Relaxed structures: TiZnTe4

Films of TiZnTe4 with (100) faces were cut to different thicknesses. Each has the bulk's composition, and bare surfaces. Indices refer to the conventional cell of the ordered crystal (P2/m). The in-plane lattice was held at the bulk's, and all atoms relaxed.

TiZnTe4 (P2/m), relaxed in PBEsol:
{"group": "P2/m", "cell": {"a": 5.807, "b": 3.816, "c": 7.4, "beta": 97.06}, "sites": [["Te", "2m", 0.2872, 0, 0.3743], ["Te", "2n", 0.2316, 0.5, 0.8366], ["Ti", "1f", 0, 0.5, 0.5], ["Zn", "1a", 0, 0, 0]]}

The (100) surface of TiZnTe4 (P2/m), 5.9 Å film, relaxed in PBEsol:
6
Lattice="3.8188 0 0 0 7.3951 0 0 0 16.3881" pbc="T T F"
Te 0 3.538 6.311
Te 1.909 0.622 6.942
Ti 1.909 3.049 8.194
Zn 0 6.747 8.194
Te 1.909 5.476 9.447
Te 0 2.561 10.077

The (100) surface of TiZnTe4 (P2/m), 11.8 Å film, relaxed in PBEsol:
12
Lattice="3.8188 0 0 0 7.3951 0 0 0 22.2724" pbc="T T F"
Te 0 3.743 6.417
Te 1.909 0.363 7.25
Zn 0 5.902 7.984
Ti 1.909 2.933 8.198
Te 1.909 5.153 9.773
Te 0 1.874 9.989
Te 0 3.576 12.283
Te 1.909 0.297 12.5
Ti 1.909 2.516 14.075
Zn 0 6.943 14.289
Te 1.909 5.087 15.022
Te 0 1.707 15.855

The (100) surface of TiZnTe4 (P2/m), 17.7 Å film, relaxed in PBEsol:
18
Lattice="3.8188 0 0 0 7.3951 0 0 0 28.1567" pbc="T T F"
Te 0 3.674 6.433
Te 1.909 0.295 7.344
Zn 0 5.784 8.045
Ti 1.909 2.892 8.25
Te 1.909 5.078 9.839
Te 0 1.774 9.973
Te 0 3.434 12.359
Te 1.909 0.055 12.755
Ti 1.909 2.401 14.078
Zn 0 6.098 14.078
Te 1.909 4.747 15.402
Te 0 1.367 15.798
Te 0 3.027 18.184
Te 1.909 7.118 18.317
Ti 1.909 1.909 19.907
Zn 0 6.413 20.112
Te 1.909 4.507 20.813
Te 0 1.127 21.724
